Hf2MoTiO8 (Pmm2)

This crystal was built from Hf2ZrTiO8 (Pmm2; itself made from HfO2 by substitution) by replacing Zr by Mo.

The geometry is from LDA (VASP, 520 eV cutoff) under symmetry constraints. Values from the machine-learned potential SevenNet-l3i5 follow a separate relaxation.

Computing times, on virtual CPUs of a shared server
Method | k-points | One run
LDA (VASP) | 9×5×6 | 3 min on 4 CPUs
SevenNet-l3i5 | n/a | 1.4 s on 1 CPU
One run is the wall time to compute the 12-atom cell from scratch, at fixed geometry with those k-points, plus any analysis of its bands, orbitals and charges, which differs between methods.

A machine-learned potential finds that this structure, once disturbed, distorts and gains at least 26 meV per atom. LDA often misses the gap of magnetic compounds like this one. The spins were started parallel, and another order may lie lower.

Property | LDA | SevenNet-l3i5
Formation energy (eV/atom) | −3.296 | n/a
Spin moment per atom (μB) | 0.16 | n/a
Volume per atom (Å³) | 9.98 | 11.01

It has no band gap in LDA.

At 0 K, SevenNet-l3i5 finds it unstable, with imaginary vibration at the zone centre (down to 118i cm⁻¹).

data_Hf2MoTiO8
_symmetry_space_group_name_H-M 'Pmm2'
_symmetry_Int_Tables_number 25
_cell_length_a 3.459
_cell_length_b 6.955
_cell_length_c 4.977
_cell_angle_alpha 90
_cell_angle_beta 90
_cell_angle_gamma 90
loop_
_atom_site_label
_atom_site_fract_x
_atom_site_fract_y
_atom_site_fract_z
O1 0 0 0.7199
O2 0.5 0.2493 0.7856
O3 0.5 0.2526 0.3003
O4 0 0 0.2303
O5 0 0.5 0.6809
O6 0 0.5 0.1966
Ti1 0.5 0.5 0.4939
Mo1 0.5 0 0.505
Hf1 0 0.2491 0.0008

Hf has 8 O at 2.00 to 2.36 Å; Ti has 8 O at 1.96 to 2.28 Å; Mo has 8 O at 2.03 to 2.23 Å.